Relaxed structures: IrTe2

One point defect at a time was put into IrTe2: Te vacancy; Ir vacancy. The perfect cell has 27 atoms. Its lattice was held, and the atoms relaxed.

A neutral Te vacancy in IrTe2 (P-3m1), 27-atom cell, relaxed in PBE+D3(BJ) (VASP):
{"group": "R3m", "cell": {"a": 11.813, "c": 15.875}, "sites": [["Ir", "9b", 0.2206, 0.4411, 0.7748], ["Ir", "9b", 0.2214, 0.1107, 0.4441], ["Ir", "9b", 0.2222, 0.4443, 0.4444], ["Te", "3a", 0, 0, 0.5324], ["Te", "3a", 0, 0, 0.8667], ["Te", "9b", 0.1102, 0.5551, 0.0241], ["Te", "9b", 0.1104, 0.2207, 0.0261], ["Te", "9b", 0.1106, 0.2212, 0.6931], ["Te", "18c", 0, 0.3297, 0.1972]]}

A neutral Ir vacancy in IrTe2 (P-3m1), 27-atom cell, relaxed in PBE+D3(BJ) (VASP):
{"group": "R-3m", "cell": {"a": 11.813, "c": 15.875}, "sites": [["Ir", "6c", 0, 0, 0.3362], ["Ir", "18f", 0, 0.3294, 0], ["Te", "18h", 0.1053, 0.5526, 0.0875], ["Te", "18h", 0.1069, 0.5535, 0.7564], ["Te", "18h", 0.1107, 0.2213, 0.7516]]}
